Sc8YGaN10 (P2/m)

This crystal was built from Sc4InN5 (R-3m; itself made from ScN by substitution) by replacing In by Ga, then replacing 50% of the Ga by Y in an ordered pattern.

Method
PBEsol: plane-wave DFT (VASP), gave the structure
HSE06: hybrid DFT (VASP), at the PBEsol geometry
PET-MAD-S 1.6: machine-learned potential, relaxed for itself

Computing times, on virtual CPUs of a shared server
Method | k-points | One run
PBEsol (VASP) | 7×4×2 | 5.9 min on 2 CPUs
TPSS (VASP) | 7×4×2 | 5.1 min on 6 CPUs
HSE06 (VASP) | 4×2×1 | 11 min on 6 CPUs
PET-MAD-S 1.6 | n/a | under 1 s on 1 CPU
One run is the wall time to compute the 20-atom cell from scratch, at fixed geometry with those k-points, plus any analysis of its bands, orbitals and charges, which differs between methods.

Structure
The crystal is monoclinic, P2/m (No. 10), with a = 5.505 Å, b = 3.177 Å, c = 13.157 Å, β = 98.7°. Its sites are N 2m (0.679, 0, 0.0989), 2n (0.197, 1/2, 0.1097), 2m (0.092, 0, 0.3015), 2n (0.598, 1/2, 0.3020), 1f (0, 1/2, 1/2), 1g (1/2, 0, 1/2); Sc 2n (0.107, 1/2, 0.7972), 2m (0.397, 0, 0.2025), 2m (0.202, 0, 0.5990), 2n (0.298, 1/2, 0.4009); Y 1a (0, 0, 0); Ga 1e (1/2, 1/2, 0).

Stability
At 0 K, PET-MAD-S 1.6 finds it unstable, with imaginary vibration at the zone centre (down to 73i cm⁻¹). Its PBEsol energy of mixing from Sc4GaN5 and Sc4YN5 in the R-3m structure is +20 meV/atom.

Properties
Band gap (eV): PBEsol gives 0.04, HSE06 gives 1.14
Formation energy (eV/atom): PBEsol gives −1.836, PET-MAD-S 1.6 gives −1.964
Volume per atom (Å³): PBEsol gives 11.37, PET-MAD-S 1.6 gives 11.46
Bulk modulus (GPa): PET-MAD-S 1.6 gives 194

The PBEsol gap is so narrow that the bands may be crossed or inverted.